Relaxed structures: HfZn2Ga

In HfZn2Ga, every Ga atom was replaced by Al or Ge. Each began in the structure of HfZn2Ga, and the atoms and the lattice relaxed within its symmetry.

HfZn2Ga (P4/mmm), relaxed in PBEsol:
{"group": "P4/mmm", "cell": {"a": 3.936, "c": 4.059}, "sites": [["Ga", "1a", 0, 0, 0], ["Hf", "1c", 0.5, 0.5, 0], ["Zn", "2e", 0, 0.5, 0.5]]}

HfZn2Al (P4/mmm), held on the lattice of HfZn2Ga, relaxed in PBEsol:
{"group": "P4/mmm", "cell": {"a": 3.936, "c": 4.059}, "sites": [["Al", "1a", 0, 0, 0], ["Hf", "1c", 0.5, 0.5, 0], ["Zn", "2e", 0, 0.5, 0.5]]}
